Monoclinic Rb2Li4Ac2BiSb3 from first principles

Rb2Li4Ac2BiSb3 was derived from RbLi2AcBi2 (P-3m1) by replacing 75% of the Bi by Sb in an ordered pattern.

How was it computed?
HSE06: hybrid DFT, gave the structure
r2SCAN: meta-GGA DFT, relaxed for itself
SevenNet-l3i5: machine-learned potential, relaxed for itself

Computing times, on virtual CPUs of a shared Intel Xeon server
Method | k-points | One run
HSE06 | 3×3×3 | 4 min on 4 CPUs
r2SCAN | 5×5×5 | 5.1 min on 6 CPUs
SevenNet-l3i5 | n/a | 7.8 s on 1 CPU
One run is the wall time to compute the 12-atom cell from scratch, at fixed geometry with those k-points, plus any analysis of its bands, orbitals and charges, which differs between methods. Semilocal runs correct the energies, forces and stresses of HSE06 for a coarse k-mesh, and a single run's time leaves them out.

Spin-orbit coupling is left out of the properties listed below, though the crystal holds Ac, Bi and Sb. The HSE06 k-mesh is coarse, which can put its gap about 0.05 eV off.

Where are the atoms?
The crystal is monoclinic, Cm (No. 8), with a = 20.893 Å, b = 4.848 Å, c = 8.391 Å, β = 113.7°. Its sites are Li 2a (0.3681, 0, 0.697), 2a (0.8684, 0, 0.206), 2a (0.6308, 0, 0.297), 2a (0.1325, 0, 0.799); Rb 2a (0.0005, 0, 0.998), 2a (0.5006, 0, 0.503); Sb 2a (0.1449, 0, 0.478), 2a (0.6452, 0, 0.978), 2a (0.8537, 0, 0.521); Bi 2a (0.3571, 0, 0.024); Ac 2a (0.7492, 0, 0.748), 2a (0.2491, 0, 0.250).

What is known of its stability?
At 0 K, PBEsol in a DFT program finds no imaginary vibration at the zone centre, though SevenNet-l3i5 finds a vibration that is very soft or unstable.

What does the calculation predict?
Band gap (eV): HSE06 gives 1.23, r2SCAN gives 1.09
Formation energy (eV/atom): HSE06 gives −0.912, r2SCAN gives −0.950, SevenNet-l3i5 gives −0.689
Volume per atom (Å³): HSE06 gives 32.43, r2SCAN gives 32.64, SevenNet-l3i5 gives 33.53
Bulk modulus (GPa): HSE06 gives 25, r2SCAN gives 25, SevenNet-l3i5 gives 15

In HSE06 the gap is nearly direct in this ordered cell. PBEsol in a DFT program disagrees on the band gap, giving 0.77 eV.